Relaxed structures: KCu4S3

One point defect at a time was put into KCu4S3: K vacancy; Cu vacancy; H interstitial. The perfect cell has 32 atoms. Its lattice was held, and the atoms relaxed.

A neutral K vacancy in KCu4S3 (P4/mmm), 32-atom cell, relaxed in PBEsol (VASP):
{"group": "I4/mmm", "cell": {"a": 7.638, "c": 18.374}, "sites": [["Cu", "16n", 0, 0.2492, 0.1678], ["Cu", "16n", 0, 0.2493, 0.3281], ["K", "2b", 0, 0, 0.5], ["K", "4c", 0, 0.5, 0], ["S", "4d", 0, 0.5, 0.25], ["S", "4e", 0, 0, 0.2477], ["S", "16m", 0.2477, 0.2477, 0.3968]]}

A neutral Cu vacancy in KCu4S3 (P4/mmm), 32-atom cell, relaxed in PBEsol (VASP):
{"group": "Imm2", "cell": {"a": 7.638, "b": 7.638, "c": 18.374}, "sites": [["Cu", "2a", 0, 0, 0.1726], ["Cu", "2a", 0, 0, 0.3222], ["Cu", "2a", 0, 0, 0.6622], ["Cu", "2a", 0, 0, 0.8325], ["Cu", "2b", 0, 0.5, 0.1744], ["Cu", "2b", 0, 0.5, 0.328], ["Cu", "2b", 0, 0.5, 0.8271], ["Cu", "8e", 0.2419, 0.2607, 0.6709], ["Cu", "8e", 0.2483, 0.248, 0.829], ["K", "4c", 0.2461, 0, 0.5015], ["K", "4c", 0.2471, 0.5, 0.5021], ["S", "4c", 0.2458, 0, 0.7494], ["S", "4c", 0.2461, 0.5, 0.7497], ["S", "4d", 0, 0.2482, 0.3955], ["S", "4d", 0, 0.2514, 0.1063], ["S", "4d", 0, 0.2525, 0.8982], ["S", "4d", 0, 0.2553, 0.603]]}

A neutral H interstitial in KCu4S3 (P4/mmm), 32-atom cell, relaxed in PBEsol (VASP):
33
Lattice="0 7.6377 0 -7.6377 0 0 3.8189 3.8189 9.187" pbc="T T T"
S -3.776 3.897 0.037
S -3.763 7.56 0.031
Cu -3.746 1.899 1.391
Cu -1.778 7.656 1.422
Cu -1.847 3.843 1.478
Cu -5.69 3.852 1.497
Cu 0.03 5.717 1.478
Cu -5.73 7.635 1.479
Cu 0.081 1.993 1.638
Cu -3.784 5.754 1.579
S -5.613 1.913 2.715
S -1.882 1.911 2.718
S -5.709 5.741 2.782
S -1.855 5.753 2.756
K -3.781 3.817 4.549
K -3.776 7.649 4.544
K 0.036 7.653 4.548
K 0.028 3.82 4.551
S -1.864 9.538 6.364
S 1.957 9.526 6.361
S -1.878 5.73 6.498
S 1.884 5.743 6.491
H -3.216 5.716 6.881
Cu 1.776 3.743 7.582
Cu 0.03 9.513 7.619
Cu -3.782 9.567 7.607
Cu -1.755 3.739 7.73
Cu 1.887 7.719 7.695
Cu -1.807 7.715 7.756
Cu 0.04 5.743 7.919
Cu 2.985 5.67 8.52
S -3.716 7.672 9.149
S -3.684 11.367 9.133
